Relaxed structures: SnSi3

A uniaxial stress strained SnSi3 along [001]. Positive strain is tensile. The atoms and the rest of the lattice relaxed, so that the only stress is the imposed one.

SnSi3 (Imm2), relaxed in r2SCAN+rVV10 (our DFT code):
{"group": "Imm2", "cell": {"a": 4.02, "b": 13.256, "c": 6.971}, "sites": [["Si", "4d", 0, 0.0933, 0.6605], ["Si", "4d", 0, 0.1701, 0.3507], ["Si", "4d", 0, 0.3479, 0.317], ["Sn", "4d", 0, 0.3974, 0.6718]]}

SnSi3 (Imm2), relaxed in mBEEF (VASP):
{"group": "Imm2", "cell": {"a": 4.019, "b": 13.216, "c": 6.974}, "sites": [["Si", "4d", 0, 0.1528, 0.6829], ["Si", "4d", 0, 0.3307, 0.6493], ["Si", "4d", 0, 0.4063, 0.339], ["Sn", "4d", 0, 0.1027, 0.3288]]}

SnSi3 (Imm2), -1.6% uniaxial strain along [001], relaxed in HSE06 (our DFT code):
{"group": "Imm2", "cell": {"a": 4.045, "b": 13.281, "c": 6.872}, "sites": [["Si", "4d", 0, 0.1517, 0.3162], ["Si", "4d", 0, 0.3293, 0.3493], ["Si", "4d", 0, 0.4067, 0.6607], ["Sn", "4d", 0, 0.1024, 0.6737]]}

SnSi3 (Imm2), -1.6% uniaxial strain along [001], relaxed in PBEsol (our DFT code):
{"group": "Imm2", "cell": {"a": 4.045, "b": 13.251, "c": 6.85}, "sites": [["Si", "4d", 0, 0.093, 0.6601], ["Si", "4d", 0, 0.1719, 0.3499], ["Si", "4d", 0, 0.3494, 0.3151], ["Sn", "4d", 0, 0.3973, 0.6748]]}

SnSi3 (Imm2), -1.6% uniaxial strain along [001], relaxed in r2SCAN (our DFT code):
{"group": "Imm2", "cell": {"a": 4.049, "b": 13.308, "c": 6.878}, "sites": [["Si", "4d", 0, 0.1519, 0.684], ["Si", "4d", 0, 0.3293, 0.6505], ["Si", "4d", 0, 0.4068, 0.3392], ["Sn", "4d", 0, 0.1024, 0.3263]]}

SnSi3 (Imm2), -1.6% uniaxial strain along [001], relaxed in r2SCAN+rVV10 (our DFT code):
{"group": "Imm2", "cell": {"a": 4.04, "b": 13.279, "c": 6.859}, "sites": [["Si", "4d", 0, 0.0931, 0.6607], ["Si", "4d", 0, 0.171, 0.3497], ["Si", "4d", 0, 0.3483, 0.3158], ["Sn", "4d", 0, 0.3976, 0.6739]]}

SnSi3 (Imm2), -1.6% uniaxial strain along [001], relaxed in mBEEF (VASP):
{"group": "Imm2", "cell": {"a": 4.038, "b": 13.239, "c": 6.863}, "sites": [["Si", "4d", 0, 0.0934, 0.3389], ["Si", "4d", 0, 0.1703, 0.6503], ["Si", "4d", 0, 0.3477, 0.6841], ["Sn", "4d", 0, 0.3975, 0.3267]]}

SnSi3 (Imm2), -0.8% uniaxial strain along [001], relaxed in HSE06 (our DFT code):
{"group": "Imm2", "cell": {"a": 4.036, "b": 13.269, "c": 6.928}, "sites": [["Si", "4d", 0, 0.1519, 0.6832], ["Si", "4d", 0, 0.3298, 0.6502], ["Si", "4d", 0, 0.4066, 0.3393], ["Sn", "4d", 0, 0.1026, 0.3273]]}

SnSi3 (Imm2), -0.8% uniaxial strain along [001], relaxed in PBEsol (our DFT code):
{"group": "Imm2", "cell": {"a": 4.034, "b": 13.24, "c": 6.906}, "sites": [["Si", "4d", 0, 0.1509, 0.3158], ["Si", "4d", 0, 0.3287, 0.3504], ["Si", "4d", 0, 0.4069, 0.6601], ["Sn", "4d", 0, 0.1028, 0.6736]]}

SnSi3 (Imm2), -0.8% uniaxial strain along [001], relaxed in r2SCAN (our DFT code):
{"group": "Imm2", "cell": {"a": 4.039, "b": 13.296, "c": 6.934}, "sites": [["Si", "4d", 0, 0.1522, 0.3166], ["Si", "4d", 0, 0.3297, 0.3501], ["Si", "4d", 0, 0.4066, 0.6607], ["Sn", "4d", 0, 0.1025, 0.6726]]}

SnSi3 (Imm2), -0.8% uniaxial strain along [001], relaxed in r2SCAN+rVV10 (our DFT code):
{"group": "Imm2", "cell": {"a": 4.029, "b": 13.268, "c": 6.915}, "sites": [["Si", "4d", 0, 0.0932, 0.6606], ["Si", "4d", 0, 0.1705, 0.3502], ["Si", "4d", 0, 0.3481, 0.3164], ["Sn", "4d", 0, 0.3975, 0.6728]]}

SnSi3 (Imm2), -0.8% uniaxial strain along [001], relaxed in mBEEF (VASP):
{"group": "Imm2", "cell": {"a": 4.028, "b": 13.227, "c": 6.919}, "sites": [["Si", "4d", 0, 0.1525, 0.3165], ["Si", "4d", 0, 0.3301, 0.3502], ["Si", "4d", 0, 0.4064, 0.6609], ["Sn", "4d", 0, 0.1026, 0.6724]]}

SnSi3 (Imm2), +0.8% uniaxial strain along [001], relaxed in HSE06 (our DFT code):
{"group": "Imm2", "cell": {"a": 4.018, "b": 13.243, "c": 7.04}, "sites": [["Si", "4d", 0, 0.1523, 0.3179], ["Si", "4d", 0, 0.3306, 0.3507], ["Si", "4d", 0, 0.4064, 0.6606], ["Sn", "4d", 0, 0.1028, 0.6708]]}

SnSi3 (Imm2), +0.8% uniaxial strain along [001], relaxed in PBEsol (our DFT code):
{"group": "Imm2", "cell": {"a": 4.014, "b": 13.214, "c": 7.017}, "sites": [["Si", "4d", 0, 0.1515, 0.3171], ["Si", "4d", 0, 0.3298, 0.3514], ["Si", "4d", 0, 0.4066, 0.6601], ["Sn", "4d", 0, 0.1031, 0.6714]]}

SnSi3 (Imm2), +0.8% uniaxial strain along [001], relaxed in r2SCAN (our DFT code):
{"group": "Imm2", "cell": {"a": 4.021, "b": 13.272, "c": 7.046}, "sites": [["Si", "4d", 0, 0.0936, 0.6606], ["Si", "4d", 0, 0.1695, 0.351], ["Si", "4d", 0, 0.3475, 0.3177], ["Sn", "4d", 0, 0.3972, 0.6708]]}

SnSi3 (Imm2), +0.8% uniaxial strain along [001], relaxed in r2SCAN+rVV10 (our DFT code):
{"group": "Imm2", "cell": {"a": 4.011, "b": 13.243, "c": 7.027}, "sites": [["Si", "4d", 0, 0.1523, 0.3176], ["Si", "4d", 0, 0.3303, 0.3511], ["Si", "4d", 0, 0.4066, 0.6605], ["Sn", "4d", 0, 0.1028, 0.6708]]}

SnSi3 (Imm2), +0.8% uniaxial strain along [001], relaxed in mBEEF (VASP):
{"group": "Imm2", "cell": {"a": 4.01, "b": 13.204, "c": 7.03}, "sites": [["Si", "4d", 0, 0.0938, 0.6613], ["Si", "4d", 0, 0.1688, 0.3512], ["Si", "4d", 0, 0.3468, 0.3176], ["Sn", "4d", 0, 0.3972, 0.6699]]}

SnSi3 (Imm2), +1.6% uniaxial strain along [001], relaxed in HSE06 (our DFT code):
{"group": "Imm2", "cell": {"a": 4.01, "b": 13.23, "c": 7.096}, "sites": [["Si", "4d", 0, 0.1524, 0.6816], ["Si", "4d", 0, 0.331, 0.6489], ["Si", "4d", 0, 0.4063, 0.3395], ["Sn", "4d", 0, 0.103, 0.3301]]}

SnSi3 (Imm2), +1.6% uniaxial strain along [001], relaxed in PBEsol (our DFT code):
{"group": "Imm2", "cell": {"a": 4.004, "b": 13.198, "c": 7.073}, "sites": [["Si", "4d", 0, 0.0935, 0.34], ["Si", "4d", 0, 0.1698, 0.648], ["Si", "4d", 0, 0.3484, 0.6824], ["Sn", "4d", 0, 0.3968, 0.3296]]}

SnSi3 (Imm2), +1.6% uniaxial strain along [001], relaxed in r2SCAN (our DFT code):
{"group": "Imm2", "cell": {"a": 4.013, "b": 13.259, "c": 7.101}, "sites": [["Si", "4d", 0, 0.0937, 0.3395], ["Si", "4d", 0, 0.1691, 0.6486], ["Si", "4d", 0, 0.3474, 0.6818], ["Sn", "4d", 0, 0.397, 0.3301]]}

SnSi3 (Imm2), +1.6% uniaxial strain along [001], relaxed in r2SCAN+rVV10 (our DFT code):
{"group": "Imm2", "cell": {"a": 4.002, "b": 13.23, "c": 7.082}, "sites": [["Si", "4d", 0, 0.1524, 0.6819], ["Si", "4d", 0, 0.3307, 0.6485], ["Si", "4d", 0, 0.4064, 0.3396], ["Sn", "4d", 0, 0.1029, 0.33]]}

SnSi3 (Imm2), +1.6% uniaxial strain along [001], relaxed in mBEEF (VASP):
{"group": "Imm2", "cell": {"a": 4.003, "b": 13.19, "c": 7.086}, "sites": [["Si", "4d", 0, 0.1532, 0.318], ["Si", "4d", 0, 0.3315, 0.3516], ["Si", "4d", 0, 0.4061, 0.6611], ["Sn", "4d", 0, 0.1031, 0.6693]]}

SnSi3 (Imm2), +1.6% uniaxial strain along [001], other dimensions held, relaxed in HSE06 (our DFT code):
{"group": "Imm2", "cell": {"a": 4.027, "b": 13.257, "c": 7.096}, "sites": [["Si", "4d", 0, 0.0938, 0.3393], ["Si", "4d", 0, 0.1689, 0.6492], ["Si", "4d", 0, 0.3475, 0.6817], ["Sn", "4d", 0, 0.397, 0.3298]]}

SnSi3 (Imm2), +1.6% uniaxial strain along [001], other dimensions held, relaxed in PBEsol (our DFT code):
{"group": "Imm2", "cell": {"a": 4.023, "b": 13.227, "c": 7.073}, "sites": [["Si", "4d", 0, 0.0935, 0.3398], ["Si", "4d", 0, 0.1697, 0.6485], ["Si", "4d", 0, 0.3483, 0.6825], ["Sn", "4d", 0, 0.3968, 0.3292]]}

SnSi3 (Imm2), +1.6% uniaxial strain along [001], other dimensions held, relaxed in r2SCAN (our DFT code):
{"group": "Imm2", "cell": {"a": 4.031, "b": 13.284, "c": 7.101}, "sites": [["Si", "4d", 0, 0.1527, 0.3181], ["Si", "4d", 0, 0.331, 0.351], ["Si", "4d", 0, 0.4063, 0.6606], ["Sn", "4d", 0, 0.1029, 0.6702]]}

SnSi3 (Imm2), +1.6% uniaxial strain along [001], other dimensions held, relaxed in r2SCAN+rVV10 (our DFT code):
{"group": "Imm2", "cell": {"a": 4.02, "b": 13.255, "c": 7.082}, "sites": [["Si", "4d", 0, 0.1525, 0.318], ["Si", "4d", 0, 0.3308, 0.3512], ["Si", "4d", 0, 0.4064, 0.6605], ["Sn", "4d", 0, 0.1029, 0.6703]]}

SnSi3 (Imm2), +1.6% uniaxial strain along [001], other dimensions held, relaxed in mBEEF (VASP):
{"group": "Imm2", "cell": {"a": 4.019, "b": 13.216, "c": 7.086}, "sites": [["Si", "4d", 0, 0.1532, 0.682], ["Si", "4d", 0, 0.3315, 0.6487], ["Si", "4d", 0, 0.406, 0.3388], ["Sn", "4d", 0, 0.1031, 0.3304]]}
